Relaxed structures: SrZn3Ga

In SrZn3Ga, every Sr atom was replaced by Ca or Ba. Each began in the structure of SrZn3Ga, and the atoms and the lattice relaxed within its symmetry.

CaZn3Ga (I4mm), held on the lattice of SrZn3Ga, relaxed in r2SCAN:
{"group": "I4mm", "cell": {"a": 4.349, "c": 10.615}, "sites": [["Ca", "2a", 0, 0, 0.9993], ["Ga", "2a", 0, 0, 0.3808], ["Zn", "2a", 0, 0, 0.6186], ["Zn", "4b", 0, 0.5, 0.249]]}

CaZn3Ga (I4mm), held on the lattice of SrZn3Ga, relaxed in PBEsol:
{"group": "I4mm", "cell": {"a": 4.31, "c": 10.536}, "sites": [["Ca", "2a", 0, 0, 0.9992], ["Ga", "2a", 0, 0, 0.3817], ["Zn", "2a", 0, 0, 0.6185], ["Zn", "4b", 0, 0.5, 0.2487]]}
